Crystal record: Mg7MnAs4 (P-42m)

This crystal was modelled from Li7MnAs4 (P-42m) by replacing Li by Mg.

Method
We optimised the atoms and lattice with plane-wave PBE in VASP, keeping the symmetry. For comparison we relaxed it with the machine-learned potential MACE-MPA-0.

Computing times, on virtual CPUs of a shared server
Method | k-points | One run
PBE (VASP) | 5×5×6 | 3.8 min on 2 CPUs
MACE-MPA-0 | n/a | under 1 s on 1 CPU
One run is the wall time to compute the 12-atom cell from scratch, at fixed geometry with those k-points, plus any analysis of its bands, orbitals and charges, which differs between methods.

A machine-learned potential finds that this structure, once disturbed, distorts and gains at least 119 meV per atom. The density of states is a broadened average over interpolated bands, and can be 20% or more from the value at the Fermi level itself. The formation energy's elemental references include antiferromagnetic fcc Mn. Bulk Mg7MnAs4 was computed with parallel spins. At its relaxed geometry under PBE, one antiparallel start ends about 20 meV per magnetic atom higher, and no other order was tried.

Properties
Formation energy (eV/atom): PBE gives −0.217, MACE-MPA-0 gives −0.224
Spin moment per atom (μB): PBE gives 0.22
Volume per atom (Å³): PBE gives 23.04, MACE-MPA-0 gives 22.74
Density of states within 0.4 eV of E_F (states/eV per atom): PBE gives 0.50

It has no band gap in PBE.

Stability
At 0 K, MACE-MPA-0 finds it unstable, with imaginary vibration at the zone centre (down to 62i cm⁻¹).

Structure
{"space_group": "P-42m (No. 111)", "abc_angstrom": [6.269, 6.269, 7.035], "angles": [90, 90, 90], "sites": [["Mg", "2g", 0, 0, 0.2029], ["Mg", "2e", 0, 0.5, 0], ["Mg", "2f", 0, 0.5, 0.5], ["Mg", "1d", 0.5, 0.5, 0], ["Mn", "1b", 0.5, 0.5, 0.5], ["As", "4n", 0.2856, 0.2856, 0.2711]]}